Orthorhombic In2Al3As4P from first principles

In2Al3As4P was built from In2Al3P5 (Imm2; itself made from AlP by substitution) by replacing 80% of the P by As in an ordered pattern.

We optimised the atoms and lattice with plane-wave PBEsol, keeping the symmetry. We then ran the hybrid HSEsol and r2SCAN on the result. For comparison we relaxed it with the machine-learned potential MACE-MPA-0.

Computing times, on virtual CPUs of a shared Intel Xeon (Granite Rapids) server
Method | k-points | One run
PBEsol | 7×7×7 | 3 min on 2 CPUs
r2SCAN | 7×7×7 | 6.4 min on 1 CPU
HSEsol | 4×4×4 | 8.2 min on 2 CPUs
MACE-MPA-0 | n/a | under 1 s on 1 CPU
One run is the wall time to compute the 10-atom cell from scratch, at fixed geometry with those k-points, plus any analysis of its bands, orbitals and charges, which differs between methods.

The formation energy's elemental references include orthorhombic P.

data_In2Al3As4P
_symmetry_space_group_name_H-M 'Imm2'
_symmetry_Int_Tables_number 44
_cell_length_a 4.09
_cell_length_b 20.525
_cell_length_c 5.775
_cell_angle_alpha 90
_cell_angle_beta 90
_cell_angle_gamma 90
loop_
_atom_site_label
_atom_site_fract_x
_atom_site_fract_y
_atom_site_fract_z
Al1 0 0.4088 0.9961
Al2 0 0 0.0106
As1 0 0.0919 0.7368
P1 0.5 0 0.2383
As2 0 0.3076 0.7717
In1 0 0.197 0.996

In has 4 As at 2.59 to 2.63 Å.

Property | Method and value
Band gap (eV) | PBEsol gives 0.76, HSEsol gives 1.49, r2SCAN gives 1.27
Formation energy (eV/atom) | PBEsol gives −0.348, MACE-MPA-0 gives −0.386
Volume per atom (Å³) | PBEsol gives 24.24, MACE-MPA-0 gives 24.95
Bulk modulus (GPa) | MACE-MPA-0 gives 69
Harmonic-mean electron mass (m_e) | PBEsol gives 0.076
Harmonic-mean hole mass (m_e) | PBEsol gives 0.35

In PBEsol the gap is indirect; the valence edge is mainly As p; the conduction edge is mainly Al s and As s.

At 0 K, MACE-MPA-0 finds no imaginary vibration in a supercell of 80 atoms.